Relaxed structures: V8Al

In V8Al, a fraction x of the Al atoms was replaced by In. Every composition used one cell of 18 atoms with 2 of these sites, and the atoms and the lattice relaxed.

V8Al (C2/m), relaxed in r2SCAN (VASP):
{"group": "C2/m", "cell": {"a": 9.462, "b": 8.957, "c": 3.041, "beta": 108.74}, "sites": [["Al", "2a", 0, 0, 0], ["V", "4g", 0, 0.3353, 0], ["V", "4i", 0.1647, 0.5, 0.6648], ["V", "8j", 0.1726, 0.1725, 0.6724]]}

V8Al (C2/m), relaxed in PBEsol (VASP):
{"group": "C2/m", "cell": {"a": 9.397, "b": 8.903, "c": 3.007, "beta": 108.64}, "sites": [["Al", "2a", 0, 0, 0], ["V", "4g", 0, 0.3355, 0], ["V", "4i", 0.1645, 0.5, 0.6647], ["V", "8j", 0.1732, 0.1732, 0.6732]]}

V8Al (started in C2/m), relaxed in GAM (VASP):
{"group": "Immm", "cell": {"a": 3.061, "b": 8.989, "c": 8.99}, "sites": [["Al", "2a", 0, 0, 0], ["V", "4g", 0, 0.3347, 0], ["V", "4i", 0, 0, 0.3347], ["V", "8l", 0, 0.3286, 0.3286]]}

V16AlIn (C2/m), relaxed in PBEsol (VASP):
{"group": "C2/m", "cell": {"a": 9.476, "b": 8.992, "c": 6.045, "beta": 108.52}, "sites": [["Al", "2c", 0, 0, 0.5], ["In", "2a", 0, 0, 0], ["V", "4g", 0, 0.339, 0], ["V", "4h", 0, 0.3368, 0.5], ["V", "4i", 0.1612, 0.5, 0.831], ["V", "4i", 0.1634, 0.5, 0.3316], ["V", "8j", 0.1751, 0.1753, 0.3428], ["V", "8j", 0.1778, 0.1774, 0.8336]]}

V16AlIn (C2/m), relaxed in GAM (VASP):
{"group": "C2/m", "cell": {"a": 9.593, "b": 9.09, "c": 6.157, "beta": 108.72}, "sites": [["Al", "2c", 0, 0, 0.5], ["In", "2a", 0, 0, 0], ["V", "4g", 0, 0.3379, 0], ["V", "4h", 0, 0.3358, 0.5], ["V", "4i", 0.1626, 0.5, 0.8316], ["V", "4i", 0.1639, 0.5, 0.3314], ["V", "8j", 0.174, 0.1739, 0.3436], ["V", "8j", 0.1762, 0.1761, 0.832]]}

V8In (C2/m), relaxed in r2SCAN (VASP):
{"group": "C2/m", "cell": {"a": 9.636, "b": 9.127, "c": 3.076, "beta": 108.61}, "sites": [["In", "2a", 0, 0, 0], ["V", "4g", 0, 0.3396, 0], ["V", "4i", 0.1604, 0.5, 0.6603], ["V", "8j", 0.1789, 0.1789, 0.6789]]}

V8In (started in C2/m), relaxed in PBEsol (VASP):
{"group": "Immm", "cell": {"a": 3.04, "b": 9.063, "c": 9.068}, "sites": [["In", "2a", 0, 0, 0], ["V", "4g", 0, 0.3396, 0], ["V", "4i", 0, 0, 0.3396], ["V", "8l", 0, 0.3211, 0.3211]]}

V8In (started in C2/m), relaxed in GAM (VASP):
{"group": "Immm", "cell": {"a": 3.098, "b": 9.176, "c": 9.177}, "sites": [["In", "2a", 0, 0, 0], ["V", "4g", 0, 0.3383, 0], ["V", "4i", 0, 0, 0.3383], ["V", "8l", 0, 0.3221, 0.3221]]}
